Cubic Co7Pt from first principles

This crystal was modelled from Co (Fm-3m) by replacing 12.5% of the Co by Pt in an ordered pattern.

The geometry is from r2SCAN (VASP, 450 eV cutoff) under symmetry constraints. Single-point runs followed with PBEsol+SOC (VASP). Values from PBEsol (VASP) and the machine-learned potential PET-OMat-S follow a separate relaxation.

Computing times, on virtual CPUs of a shared Intel Xeon server
Method | k-points | One run
r2SCAN (VASP) | 9×9×9 | not given
r2SCAN (GPAW) | 9×9×9 | 3.5 min on 8 CPUs
PBEsol (VASP) | 9×9×9 | not given
PBEsol+SOC (VASP) | 9×9×9 | not given
OFR2 (VASP) | 9×9×9 | not given
SCAN (VASP) | 9×9×9 | not given
RPA@PBEsol (VASP) | n/a | not given
PET-OMat-S | n/a | under 1 s on 1 CPU
PBEsol+DMFT (w2dynamics) | 14×14×14 | not given
One run is the wall time to compute the 8-atom cell from scratch, at fixed geometry with those k-points, plus any analysis of its bands, orbitals and charges, which differs between methods. The RPA's time for a cell covers about twenty starts of its program, on the primitive cell and several k-meshes, which count as one run. DMFT's k-points and times are for primitive cells, which can have fewer atoms, and one run covers its bands and all the iterations of its loop.

r2SCAN tends to overstate a metal's moments. The density of states is a broadened average over interpolated bands, and can be 20% or more from the value at the Fermi level itself. Bulk Co7Pt was computed with parallel spins. At its relaxed geometry under PBEsol, the lower of two antiparallel starts ends about 100 meV per magnetic atom higher, and no other order was tried.

The crystal is cubic, Fm-3m (No. 225), with a = 7.182 Å. Its sites are Pt 4a (0, 0, 0); Co 24d (0, 1/4, 1/4), 4b (0, 0, 1/2).

Formation energy (eV/atom): r2SCAN gives −0.037, PBEsol gives 0.006, PET-OMat-S gives −0.004
Spin moment per atom (μB): r2SCAN gives 1.71, PBEsol gives 1.48, PBEsol+SOC gives 1.49
Volume per atom (Å³): r2SCAN gives 11.58, PBEsol gives 11.09, PET-OMat-S gives 11.61
Bulk modulus (GPa): PBEsol gives 232, PET-OMat-S gives 173
Density of states within 0.4 eV of E_F (states/eV per atom): r2SCAN gives 0.86, PBEsol gives 1.16, PBEsol+SOC gives 1.19
Shear modulus (GPa): PBEsol gives 112, PET-OMat-S gives 94
Debye temperature from elasticity (K): PBEsol gives 468, PET-OMat-S gives 431

It has no band gap in r2SCAN, and the states at the Fermi level are mainly Co d. Dynamical mean-field theory (PBEsol+DMFT in w2dynamics; U = 7.3 eV and J = 0.88 eV on Co d) describes the paramagnet at 600 K. Such results depend on U and J. The paramagnet is a metal whose quasiparticles are damped, so its mass enhancement is rough. It has a mass enhancement of 2.6 and unscreened d moments of up to 1.1 μB.

At 0 K, PET-OMat-S finds no imaginary vibration in a supercell of 64 atoms. Its r2SCAN energy of mixing from Co and Pt in the Fm-3m structure is −11 meV/atom. The RPA's numerical error is about 5 meV per atom in a crystal with a clear gap and 15 in one without (40 in a magnetic metal), or at times three times that, so it doesn't resolve smaller differences. Its formation energies count from magnetic elements whose own energies can be 0.1 to 0.2 eV per atom off. In RPA@PBEsol (VASP), at the r2SCAN geometry and so with some strain energy, this crystal's formation energy from the elements is −0.045 eV/atom, and its energy of mixing from Co and Pt in the Fm-3m structure is −17.1 meV/atom.